Relaxed structures: TiNb3Al2C2

In TiNb3Al2C2, one C atom in 8 (next to 3 Nb and 3 Ti) was replaced by B or N. All runs used one cell of 32 atoms, in which the atoms and the lattice relaxed.

TiNb3Al2C2 (P3m1), relaxed in r2SCAN (VASP):
{"group": "P3m1", "cell": {"a": 3.096, "c": 13.933}, "sites": [["Al", "1a", 0, 0, 0.7527], ["Al", "1c", "2/3", "1/3", 0.2491], ["C", "1b", "1/3", "2/3", 0.5009], ["C", "1b", "1/3", "2/3", 0.9945], ["Nb", "1a", 0, 0, 0.0877], ["Nb", "1a", 0, 0, 0.4099], ["Nb", "1c", "2/3", "1/3", 0.5915], ["Ti", "1c", "2/3", "1/3", 0.9136]]}

B substituting for C (next to 3 Nb and 3 Ti) in TiNb3Al2C2 (P3m1), 1 in 8, relaxed in PBE (Quantum ESPRESSO):
{"group": "P3m1", "cell": {"a": 6.215, "c": 13.92}, "sites": [["Al", "1b", "1/3", "2/3", 0.7506], ["Al", "1c", "2/3", "1/3", 0.25], ["Al", "3d", 0.1672, 0.3343, 0.2496], ["Al", "3d", 0.3357, 0.1678, 0.7517], ["B", "1a", 0, 0, 0.9956], ["C", "1a", 0, 0, 0.5006], ["C", "3d", 0.0001, 0.5001, 0.5005], ["C", "3d", 0.5001, 0.0003, 0.9962], ["Nb", "1b", "1/3", "2/3", 0.0869], ["Nb", "1b", "1/3", "2/3", 0.4113], ["Nb", "1c", "2/3", "1/3", 0.5893], ["Nb", "3d", 0.1666, 0.3331, 0.59], ["Nb", "3d", 0.3332, 0.1666, 0.4109], ["Nb", "3d", 0.3367, 0.1683, 0.0881], ["Ti", "1c", "2/3", "1/3", 0.9153], ["Ti", "3d", 0.1702, 0.3405, 0.913]]}

B substituting for C (next to 3 Nb and 3 Ti) in TiNb3Al2C2 (P3m1), 1 in 8, relaxed in r2SCAN (VASP):
{"group": "P3m1", "cell": {"a": 6.217, "c": 13.926}, "sites": [["Al", "1b", "1/3", "2/3", 0.7511], ["Al", "1c", "2/3", "1/3", 0.2497], ["Al", "3d", 0.1672, 0.3345, 0.2494], ["Al", "3d", 0.3362, 0.1681, 0.7521], ["B", "1a", 0, 0, 0.995], ["C", "1a", 0, 0, 0.5007], ["C", "3d", 0.0001, 0.5001, 0.5007], ["C", "3d", 0.5001, 0.0003, 0.9953], ["Nb", "1b", "1/3", "2/3", 0.0877], ["Nb", "1b", "1/3", "2/3", 0.4103], ["Nb", "1c", "2/3", "1/3", 0.5907], ["Nb", "3d", 0.1666, 0.3331, 0.5914], ["Nb", "3d", 0.3332, 0.1666, 0.4099], ["Nb", "3d", 0.3362, 0.1681, 0.0886], ["Ti", "1c", "2/3", "1/3", 0.9148], ["Ti", "3d", 0.1701, 0.3403, 0.9127]]}

N substituting for C (next to 3 Nb and 3 Ti) in TiNb3Al2C2 (P3m1), 1 in 8, relaxed in PBE (Quantum ESPRESSO):
{"group": "P3m1", "cell": {"a": 6.177, "c": 13.931}, "sites": [["Al", "1b", "1/3", "2/3", 0.7533], ["Al", "1c", "2/3", "1/3", 0.2487], ["Al", "3d", 0.1665, 0.333, 0.2492], ["Al", "3d", 0.3318, 0.1659, 0.7528], ["C", "1a", 0, 0, 0.5008], ["C", "3d", 0, 0.5, 0.995], ["C", "3d", 0.5, 0.0001, 0.5008], ["N", "1a", 0, 0, 0.994], ["Nb", "1b", "1/3", "2/3", 0.0869], ["Nb", "1b", "1/3", "2/3", 0.4107], ["Nb", "1c", "2/3", "1/3", 0.5909], ["Nb", "3d", 0.1668, 0.3335, 0.5904], ["Nb", "3d", 0.3335, 0.1667, 0.0867], ["Nb", "3d", 0.3336, 0.1668, 0.411], ["Ti", "1c", "2/3", "1/3", 0.9134], ["Ti", "3d", 0.1659, 0.3317, 0.9146]]}

N substituting for C (next to 3 Nb and 3 Ti) in TiNb3Al2C2 (P3m1), 1 in 8, relaxed in r2SCAN (VASP):
{"group": "P3m1", "cell": {"a": 6.176, "c": 13.942}, "sites": [["Al", "1b", "1/3", "2/3", 0.7538], ["Al", "1c", "2/3", "1/3", 0.2486], ["Al", "3d", 0.1665, 0.333, 0.2489], ["Al", "3d", 0.3315, 0.1658, 0.7533], ["C", "1a", 0, 0, 0.501], ["C", "3d", 0.5, 0, 0.994], ["C", "3d", 0.5001, 0.0001, 0.5011], ["N", "1a", 0, 0, 0.9925], ["Nb", "1b", "1/3", "2/3", 0.0875], ["Nb", "1b", "1/3", "2/3", 0.4097], ["Nb", "1c", "2/3", "1/3", 0.5923], ["Nb", "3d", 0.1668, 0.3335, 0.5917], ["Nb", "3d", 0.3335, 0.1668, 0.41], ["Nb", "3d", 0.3338, 0.1669, 0.0875], ["Ti", "1c", "2/3", "1/3", 0.9128], ["Ti", "3d", 0.1658, 0.3315, 0.914]]}
